Relaxed structures: NbV4Rh

A uniaxial stress strained NbV4Rh along [001]. Positive strain is tensile. The atoms and the rest of the lattice relaxed, so that the only stress is the imposed one.

NbV4Rh (F-43m), relaxed in LDA (our DFT code):
{"group": "F-43m", "cell": {"a": 6.873}, "sites": [["Nb", "4a", 0, 0, 0], ["Rh", "4c", 0.25, 0.25, 0.25], ["V", "16e", 0.1255, 0.1255, 0.6255]]}

NbV4Rh (F-43m), relaxed in HSE06 (our DFT code):
{"group": "F-43m", "cell": {"a": 6.955}, "sites": [["Nb", "4a", 0, 0, 0], ["Rh", "4d", 0.25, 0.25, 0.75], ["V", "16e", 0.1252, 0.1252, 0.3748]]}

NbV4Rh (F-43m), -3% uniaxial strain along [001], relaxed in r2SCAN (our DFT code):
{"group": "I-4m2", "cell": {"a": 4.998, "c": 6.779}, "sites": [["Nb", "2a", 0, 0, 0], ["Rh", "2d", 0, 0.5, 0.75], ["V", "8i", 0, 0.2512, 0.3751]]}

NbV4Rh (F-43m), -3% uniaxial strain along [001], relaxed in PBEsol (Quantum ESPRESSO):
{"group": "I-4m2", "cell": {"a": 4.958, "c": 6.727}, "sites": [["Nb", "2a", 0, 0, 0], ["Rh", "2c", 0, 0.5, 0.25], ["V", "8i", 0, 0.2514, 0.6251]]}

NbV4Rh (F-43m), -3% uniaxial strain along [001], relaxed in LDA (our DFT code):
{"group": "I-4m2", "cell": {"a": 4.916, "c": 6.667}, "sites": [["Nb", "2a", 0, 0, 0], ["Rh", "2d", 0, 0.5, 0.75], ["V", "8i", 0, 0.2514, 0.3749]]}

NbV4Rh (F-43m), -3% uniaxial strain along [001], relaxed in HSE06 (our DFT code):
{"group": "I-4m2", "cell": {"a": 4.976, "c": 6.747}, "sites": [["Nb", "2a", 0, 0, 0], ["Rh", "2d", 0, 0.5, 0.75], ["V", "8i", 0, 0.2508, 0.3753]]}

NbV4Rh (F-43m), -1.5% uniaxial strain along [001], relaxed in r2SCAN (our DFT code):
{"group": "I-4m2", "cell": {"a": 4.969, "c": 6.884}, "sites": [["Nb", "2a", 0, 0, 0], ["Rh", "2c", 0, 0.5, 0.25], ["V", "8i", 0, 0.251, 0.6252]]}

NbV4Rh (F-43m), -1.5% uniaxial strain along [001], relaxed in PBEsol (Quantum ESPRESSO):
{"group": "I-4m2", "cell": {"a": 4.93, "c": 6.831}, "sites": [["Nb", "2a", 0, 0, 0], ["Rh", "2d", 0, 0.5, 0.75], ["V", "8i", 0, 0.2511, 0.3747]]}

NbV4Rh (F-43m), -1.5% uniaxial strain along [001], relaxed in LDA (our DFT code):
{"group": "I-4m2", "cell": {"a": 4.887, "c": 6.77}, "sites": [["Nb", "2a", 0, 0, 0], ["Rh", "2d", 0, 0.5, 0.75], ["V", "8i", 0, 0.2512, 0.3747]]}

NbV4Rh (F-43m), -1.5% uniaxial strain along [001], relaxed in HSE06 (our DFT code):
{"group": "I-4m2", "cell": {"a": 4.946, "c": 6.851}, "sites": [["Nb", "2a", 0, 0, 0], ["Rh", "2d", 0, 0.5, 0.75], ["V", "8i", 0, 0.2505, 0.375]]}

NbV4Rh (F-43m), +1.5% uniaxial strain along [001], relaxed in r2SCAN (our DFT code):
{"group": "I-4m2", "cell": {"a": 4.916, "c": 7.094}, "sites": [["Nb", "2a", 0, 0, 0], ["Rh", "2d", 0, 0.5, 0.75], ["V", "8i", 0, 0.2507, 0.3745]]}

NbV4Rh (F-43m), +1.5% uniaxial strain along [001], relaxed in PBEsol (Quantum ESPRESSO):
{"group": "I-4m2", "cell": {"a": 4.878, "c": 7.039}, "sites": [["Nb", "2a", 0, 0, 0], ["Rh", "2d", 0, 0.5, 0.75], ["V", "8i", 0, 0.2509, 0.3744]]}

NbV4Rh (F-43m), +1.5% uniaxial strain along [001], relaxed in LDA (our DFT code):
{"group": "I-4m2", "cell": {"a": 4.834, "c": 6.976}, "sites": [["Nb", "2a", 0, 0, 0], ["Rh", "2d", 0, 0.5, 0.75], ["V", "8i", 0, 0.2509, 0.3744]]}

NbV4Rh (F-43m), +1.5% uniaxial strain along [001], relaxed in HSE06 (our DFT code):
{"group": "I-4m2", "cell": {"a": 4.891, "c": 7.06}, "sites": [["Nb", "2a", 0, 0, 0], ["Rh", "2d", 0, 0.5, 0.75], ["V", "8i", 0, 0.2503, 0.3747]]}

NbV4Rh (F-43m), +3% uniaxial strain along [001], relaxed in r2SCAN (our DFT code):
{"group": "I-4m2", "cell": {"a": 4.891, "c": 7.199}, "sites": [["Nb", "2a", 0, 0, 0], ["Rh", "2d", 0, 0.5, 0.75], ["V", "8i", 0, 0.2506, 0.3744]]}

NbV4Rh (F-43m), +3% uniaxial strain along [001], relaxed in PBEsol (Quantum ESPRESSO):
{"group": "I-4m2", "cell": {"a": 4.854, "c": 7.143}, "sites": [["Nb", "2a", 0, 0, 0], ["Rh", "2d", 0, 0.5, 0.75], ["V", "8i", 0, 0.2508, 0.3743]]}

NbV4Rh (F-43m), +3% uniaxial strain along [001], relaxed in LDA (our DFT code):
{"group": "I-4m2", "cell": {"a": 4.809, "c": 7.079}, "sites": [["Nb", "2a", 0, 0, 0], ["Rh", "2d", 0, 0.5, 0.75], ["V", "8i", 0, 0.2508, 0.3742]]}

NbV4Rh (F-43m), +3% uniaxial strain along [001], relaxed in HSE06 (our DFT code):
{"group": "I-4m2", "cell": {"a": 4.866, "c": 7.164}, "sites": [["Nb", "2a", 0, 0, 0], ["Rh", "2d", 0, 0.5, 0.75], ["V", "8i", 0, 0.2503, 0.3747]]}

NbV4Rh (F-43m), +3% uniaxial strain along [001], other dimensions held, relaxed in r2SCAN (our DFT code):
{"group": "I-4m2", "cell": {"a": 4.942, "c": 7.199}, "sites": [["Nb", "2a", 0, 0, 0], ["Rh", "2d", 0, 0.5, 0.75], ["V", "8i", 0, 0.2507, 0.3744]]}

NbV4Rh (F-43m), +3% uniaxial strain along [001], other dimensions held, relaxed in PBEsol (Quantum ESPRESSO):
{"group": "I-4m2", "cell": {"a": 4.904, "c": 7.143}, "sites": [["Nb", "2a", 0, 0, 0], ["Rh", "2d", 0, 0.5, 0.75], ["V", "8i", 0, 0.2509, 0.3743]]}

NbV4Rh (F-43m), +3% uniaxial strain along [001], other dimensions held, relaxed in LDA (our DFT code):
{"group": "I-4m2", "cell": {"a": 4.86, "c": 7.079}, "sites": [["Nb", "2a", 0, 0, 0], ["Rh", "2d", 0, 0.5, 0.75], ["V", "8i", 0, 0.2509, 0.3743]]}

NbV4Rh (F-43m), +3% uniaxial strain along [001], other dimensions held, relaxed in HSE06 (our DFT code):
{"group": "I-4m2", "cell": {"a": 4.918, "c": 7.164}, "sites": [["Nb", "2a", 0, 0, 0], ["Rh", "2d", 0, 0.5, 0.75], ["V", "8i", 0, 0.2503, 0.3747]]}
